Relaxed structures: W7Mo

One point defect at a time was put into W7Mo: Mo vacancy; W vacancy (site 2 of 3). The perfect cell has 32 atoms. Its lattice was held, and the atoms relaxed.

W7Mo (R-3m), relaxed in r2SCAN:
{"group": "R-3m", "cell": {"a": 8.957, "c": 10.971}, "sites": [["Mo", "6c", 0, 0, 0.3751], ["W", "6c", 0, 0, 0.1252], ["W", "18h", 0.0002, 0.5001, 0.3749], ["W", "18h", 0.0003, 0.5001, 0.1249]]}

W7Mo (R-3m), relaxed in PBEsol:
{"group": "R-3m", "cell": {"a": 8.914, "c": 10.919}, "sites": [["Mo", "6c", 0, 0, 0.3751], ["W", "6c", 0, 0, 0.1252], ["W", "18h", 0.0002, 0.5001, 0.3749], ["W", "18h", 0.0003, 0.5001, 0.1249]]}

A neutral Mo vacancy in W7Mo (R-3m), 32-atom cell, relaxed in r2SCAN:
{"group": "R3m", "cell": {"a": 8.957, "c": 21.943}, "sites": [["Mo", "3a", 0, 0, 0.1879], ["Mo", "3a", 0, 0, 0.3125], ["Mo", "3a", 0, 0, 0.6883], ["W", "3a", 0, 0, 0.0626], ["W", "3a", 0, 0, 0.4371], ["W", "3a", 0, 0, 0.5626], ["W", "3a", 0, 0, 0.9366], ["W", "9b", 0.0001, 0.5001, 0.3125], ["W", "9b", 0.0003, 0.5002, 0.8126], ["W", "9b", 0.0007, 0.5004, 0.9376], ["W", "9b", 0.002, 0.501, 0.4378], ["W", "9b", 0.0029, 0.5014, 0.5618], ["W", "9b", 0.1671, 0.3342, 0.0207], ["W", "9b", 0.1679, 0.3358, 0.5204], ["W", "9b", 0.1683, 0.3365, 0.3965]]}

A neutral Mo vacancy in W7Mo (R-3m), 32-atom cell, relaxed in PBEsol:
{"group": "R3m", "cell": {"a": 8.914, "c": 21.837}, "sites": [["Mo", "3a", 0, 0, 0.188], ["Mo", "3a", 0, 0, 0.3125], ["Mo", "3a", 0, 0, 0.6883], ["W", "3a", 0, 0, 0.0627], ["W", "3a", 0, 0, 0.437], ["W", "3a", 0, 0, 0.5626], ["W", "3a", 0, 0, 0.9366], ["W", "9b", 0.0001, 0.5001, 0.3125], ["W", "9b", 0.0004, 0.5002, 0.8126], ["W", "9b", 0.001, 0.5005, 0.9376], ["W", "9b", 0.0021, 0.501, 0.4378], ["W", "9b", 0.0027, 0.5013, 0.5618], ["W", "9b", 0.1672, 0.3345, 0.0207], ["W", "9b", 0.168, 0.3359, 0.5204], ["W", "9b", 0.1682, 0.3365, 0.3965]]}

A neutral W vacancy (site 2 of 3) in W7Mo (R-3m), 32-atom cell, relaxed in r2SCAN:
31
Lattice="-8.9567 0 0 4.4784 7.7567 0 4.4784 2.5856 -7.3142" pbc="T T T"
W -2.238 3.883 -6.857
W 2.236 3.88 -6.88
W -0.003 7.754 -6.857
Mo 4.484 7.753 -6.853
W -4.478 2.585 -5.941
W 0 2.583 -5.944
W -2.24 6.464 -5.943
W 2.242 6.465 -5.944
W -0.006 5.174 -5.033
W 4.481 5.174 -5.029
W 2.242 9.048 -5.009
W 6.716 9.046 -5.029
W -2.241 3.856 -4.099
W 2.242 3.877 -4.113
W 0.018 7.77 -4.099
Mo 4.461 7.767 -4.099
Mo -4.462 2.576 -3.192
W -0.019 2.574 -3.194
W -2.241 6.465 -3.205
W 2.239 6.486 -3.194
W -6.716 1.293 -2.286
W -4.478 5.17 -2.286
W 0 5.171 -2.283
W -2.24 3.86 -1.376
W 2.241 3.878 -1.368
W 0.016 7.767 -1.376
W 4.461 7.767 -1.381
Mo -4.461 2.575 -0.474
W -0.018 2.575 -0.472
W -2.237 6.463 -0.456
W 2.24 6.485 -0.472

A neutral W vacancy (site 2 of 3) in W7Mo (R-3m), 32-atom cell, relaxed in PBEsol:
31
Lattice="-8.9141 0 0 4.457 7.7198 0 4.457 2.5733 -7.279" pbc="T T T"
W -2.227 3.866 -6.823
W 2.225 3.862 -6.849
W -0.004 7.715 -6.823
Mo 4.464 7.716 -6.82
W -4.456 2.573 -5.913
W 0 2.57 -5.915
W -2.23 6.434 -5.915
W 2.231 6.435 -5.915
W -0.007 5.15 -5.009
W 4.461 5.151 -5.005
W 2.232 9.005 -4.983
W 6.684 9.001 -5.005
W -2.231 3.838 -4.079
W 2.231 3.859 -4.094
W 0.018 7.733 -4.079
Mo 4.441 7.729 -4.081
Mo -4.441 2.564 -3.176
W -0.02 2.561 -3.178
W -2.23 6.434 -3.191
W 2.229 6.456 -3.178
W -6.684 1.287 -2.275
W -4.456 5.145 -2.275
W 0 5.147 -2.271
W -2.23 3.84 -1.37
W 2.23 3.859 -1.359
W 0.017 7.731 -1.37
W 4.439 7.73 -1.375
Mo -4.441 2.564 -0.471
W -0.017 2.563 -0.469
W -2.226 6.432 -0.454
W 2.229 6.453 -0.469
